Relaxed structures: BaTiN2

In BaTiN2, a fraction x of the Ba atoms was replaced by Sr. Every composition used one cell of 8 atoms with 2 of these sites, and the atoms and the lattice relaxed.

BaTiN2 (I-42d), relaxed in r2SCAN+D3(BJ)-ATM (our DFT code):
{"group": "I-42d", "cell": {"a": 5.775, "c": 8.094}, "sites": [["Ba", "4a", 0, 0, 0], ["N", "8d", 0.1311, 0.75, 0.625], ["Ti", "4b", 0, 0, 0.5]]}

BaTiN2 (I-42d), relaxed in r2SCAN-L (VASP):
{"group": "I-42d", "cell": {"a": 5.782, "c": 8.141}, "sites": [["Ba", "4a", 0, 0, 0], ["N", "8d", 0.132, 0.75, 0.625], ["Ti", "4b", 0, 0, 0.5]]}

BaTiN2 (I-42d), relaxed in optB88-vdW (CP2K):
{"group": "I-42d", "cell": {"a": 5.855, "c": 8.159}, "sites": [["Ba", "4a", 0, 0, 0], ["N", "8d", 0.1272, 0.75, 0.625], ["Ti", "4b", 0, 0, 0.5]]}

BaSrTi2N4 (I-4), relaxed in r2SCAN (our DFT code):
{"group": "I-4", "cell": {"a": 5.691, "c": 8.072}, "sites": [["Ba", "2a", 0, 0, 0], ["N", "8g", 0.1425, 0.7558, 0.6299], ["Sr", "2c", 0, 0.5, 0.25], ["Ti", "2b", 0, 0, 0.5], ["Ti", "2d", 0, 0.5, 0.75]]}

BaSrTi2N4 (I-4), relaxed in PBEsol (our DFT code):
{"group": "I-4", "cell": {"a": 5.653, "c": 7.982}, "sites": [["Ba", "2a", 0, 0, 0], ["N", "8g", 0.1457, 0.7559, 0.6301], ["Sr", "2c", 0, 0.5, 0.25], ["Ti", "2b", 0, 0, 0.5], ["Ti", "2d", 0, 0.5, 0.75]]}

BaSrTi2N4 (I-4), relaxed in r2SCAN+D3(BJ)-ATM (our DFT code):
{"group": "I-4", "cell": {"a": 5.684, "c": 8.006}, "sites": [["Ba", "2a", 0, 0, 0], ["N", "8g", 0.1434, 0.7559, 0.6301], ["Sr", "2c", 0, 0.5, 0.25], ["Ti", "2b", 0, 0, 0.5], ["Ti", "2d", 0, 0.5, 0.75]]}

BaSrTi2N4 (I-4), relaxed in r2SCAN-L (VASP):
{"group": "I-4", "cell": {"a": 5.692, "c": 8.068}, "sites": [["Ba", "2a", 0, 0, 0], ["N", "8g", 0.1439, 0.7559, 0.6301], ["Sr", "2c", 0, 0.5, 0.25], ["Ti", "2b", 0, 0, 0.5], ["Ti", "2d", 0, 0.5, 0.75]]}

BaSrTi2N4 (I-4), relaxed in optB88-vdW (CP2K):
{"group": "I-4", "cell": {"a": 5.746, "c": 8.08}, "sites": [["Ba", "2a", 0, 0, 0], ["N", "8g", 0.1413, 0.7569, 0.631], ["Sr", "2c", 0, 0.5, 0.25], ["Ti", "2b", 0, 0, 0.5], ["Ti", "2d", 0, 0.5, 0.75]]}

SrTiN2 (I-42d), relaxed in PBEsol (our DFT code):
{"group": "I-42d", "cell": {"a": 5.576, "c": 7.841}, "sites": [["N", "8d", 0.1574, 0.75, 0.625], ["Sr", "4a", 0, 0, 0], ["Ti", "4b", 0, 0, 0.5]]}

SrTiN2 (I-42d), relaxed in r2SCAN+D3(BJ)-ATM (our DFT code):
{"group": "I-42d", "cell": {"a": 5.607, "c": 7.837}, "sites": [["N", "8d", 0.1559, 0.75, 0.625], ["Sr", "4a", 0, 0, 0], ["Ti", "4b", 0, 0, 0.5]]}

SrTiN2 (I-42d), relaxed in r2SCAN-L (VASP):
{"group": "I-42d", "cell": {"a": 5.612, "c": 7.927}, "sites": [["N", "8d", 0.1558, 0.75, 0.625], ["Sr", "4a", 0, 0, 0], ["Ti", "4b", 0, 0, 0.5]]}

SrTiN2 (I-42d), relaxed in optB88-vdW (CP2K):
{"group": "I-42d", "cell": {"a": 5.651, "c": 7.914}, "sites": [["N", "8d", 0.155, 0.75, 0.625], ["Sr", "4a", 0, 0, 0], ["Ti", "4b", 0, 0, 0.5]]}
